Relaxed structures: LaTe2

A uniaxial stress strained LaTe2 along [100]. Positive strain is tensile. The atoms and the rest of the lattice relaxed, so that the only stress is the imposed one.

LaTe2 (C2/m), -0.75% uniaxial strain along [100], relaxed in r2SCAN:
{"group": "C2/m", "cell": {"a": 9.079, "b": 5.815, "c": 8.641, "beta": 100.4}, "sites": [["La", "4i", 0.2135, 0, 0.2359], ["Te", "4i", 0.1026, 0.5, 0.392], ["Te", "4i", 0.1508, 0, 0.8529]]}

LaTe2 (C2/m), -0.75% uniaxial strain along [100], relaxed in PBEsol:
{"group": "C2/m", "cell": {"a": 8.872, "b": 5.745, "c": 8.511, "beta": 100.41}, "sites": [["La", "4i", 0.2169, 0, 0.2377], ["Te", "4i", 0.1038, 0.5, 0.3878], ["Te", "4i", 0.1503, 0, 0.8539]]}

LaTe2 (C2/m), +0.75% uniaxial strain along [100], relaxed in r2SCAN:
{"group": "C2/m", "cell": {"a": 9.216, "b": 5.794, "c": 8.548, "beta": 100.29}, "sites": [["La", "4i", 0.2112, 0, 0.2356], ["Te", "4i", 0.1025, 0.5, 0.3928], ["Te", "4i", 0.1483, 0, 0.8495]]}

LaTe2 (C2/m), +0.75% uniaxial strain along [100], relaxed in PBEsol:
{"group": "C2/m", "cell": {"a": 9.006, "b": 5.734, "c": 8.404, "beta": 100.45}, "sites": [["La", "4i", 0.2155, 0, 0.2375], ["Te", "4i", 0.1027, 0.5, 0.3874], ["Te", "4i", 0.1477, 0, 0.8496]]}

LaTe2 (C2/m), +1.5% uniaxial strain along [100], relaxed in r2SCAN:
{"group": "C2/m", "cell": {"a": 9.285, "b": 5.781, "c": 8.506, "beta": 100.19}, "sites": [["La", "4i", 0.2097, 0, 0.2354], ["Te", "4i", 0.1028, 0.5, 0.3936], ["Te", "4i", 0.1472, 0, 0.8478]]}

LaTe2 (C2/m), +1.5% uniaxial strain along [100], relaxed in PBEsol:
{"group": "C2/m", "cell": {"a": 9.073, "b": 5.728, "c": 8.352, "beta": 100.45}, "sites": [["La", "4i", 0.2146, 0, 0.2373], ["Te", "4i", 0.1023, 0.5, 0.3874], ["Te", "4i", 0.1465, 0, 0.8475]]}

LaTe2 (C2/m), +1.5% uniaxial strain along [100], other dimensions held, relaxed in r2SCAN:
{"group": "C2/m", "cell": {"a": 9.285, "b": 5.804, "c": 8.598, "beta": 100.5}, "sites": [["La", "4i", 0.2095, 0, 0.2349], ["Te", "4i", 0.1026, 0.5, 0.3947], ["Te", "4i", 0.149, 0, 0.8491]]}

LaTe2 (C2/m), +1.5% uniaxial strain along [100], other dimensions held, relaxed in PBEsol:
{"group": "C2/m", "cell": {"a": 9.073, "b": 5.74, "c": 8.462, "beta": 100.58}, "sites": [["La", "4i", 0.2142, 0, 0.2368], ["Te", "4i", 0.1027, 0.5, 0.3891], ["Te", "4i", 0.1483, 0, 0.8494]]}
